Crystal record: VCrC (P-31m)

VCrC was built from Cr2N (P-31m) by making a 2 + 2 superlattice of Cr and V (0001) planes, then replacing N by C.

Structure relaxed by r2SCAN in our DFT code. Relaxed separately: the hybrid HSE06 (our DFT code) and PBEsol (our DFT code).

Computing times, on virtual CPUs of a shared AMD EPYC server
Method | k-points | One run
r2SCAN (our DFT code) | 8×8×4 | 81 s on 1 CPU
r2SCAN (VASP) | 8×8×4 | not given
PBEsol (our DFT code) | 8×8×4 | 37 s on 1 CPU
mBEEF (VASP) | 8×8×4 | not given
r2SCAN+rVV10 (our DFT code) | 8×8×4 | 57 s on 1 CPU
HSE06 (our DFT code) | 8×8×4 | 82 s on 12 CPUs
PBEsol+DMFT (w2dynamics) | 8×8×4 | not given
One run is the wall time to compute the 18-atom cell from scratch, at fixed geometry with those k-points, plus any analysis of its bands, orbitals and charges, which differs between methods. DMFT's k-points and times are for primitive cells, which can have fewer atoms, and one run covers its bands and all the iterations of its loop.

The properties listed below are for a state with no moment on Cr. The formation energy's elemental references include diamond-cubic C. HSE06 tends to make a metal's bands too wide and its moments too large, so a GGA is often nearer to measurement. The density of states is a broadened average over interpolated bands, and can be 20% or more from the value at the Fermi level itself.

The crystal is trigonal (P-31m). Its primitive cell in fractional coordinates:
a, b, c = 4.911, 4.911, 8.8 Å; α, β, γ = 90°, 90°, 120°
C 0 0 0.9902
C 0 0 0.5098
C 0.3333 0.6667 0.25
C 0.3333 0.6667 0.75
C 0.6667 0.3333 0.25
C 0.6667 0.3333 0.75
V 0 0.3448 0.1159
V 0 0.6552 0.3841
V 0.6552 0.6552 0.1159
V 0.3448 0.3448 0.3841
V 0.3448 0 0.1159
V 0.6552 0 0.3841
Cr 0 0.345 0.6227
Cr 0 0.655 0.8773
Cr 0.655 0.655 0.6227
Cr 0.345 0.345 0.8773
Cr 0.345 0 0.6227
Cr 0.655 0 0.8773

At 0 K, PBEsol finds no imaginary vibration at the zone centre.

Property | r2SCAN | HSE06 | PBEsol
Formation energy (eV/atom) | −0.287 | −0.041 | −0.360
Volume per atom (Å³) | 10.21 | 10.00 | 10.05
Bulk modulus (GPa) | n/a | n/a | 288
Density of states within 0.4 eV of E_F (states/eV per atom) | 0.69 | 0.40 | 0.73

It has no band gap in r2SCAN, and the states at the Fermi level are mainly Cr d and V d. It has none in HSE06 either. Dynamical mean-field theory (PBEsol+DMFT in w2dynamics; U = 5.7 eV and J = 0.7 eV on Cr d; U = 5.8 eV and J = 0.64 eV on V d) describes the paramagnet at 600 K. Such results depend on U and J. The paramagnet is a Fermi liquid. It has a mass enhancement of 1.4 and no large unscreened d moment.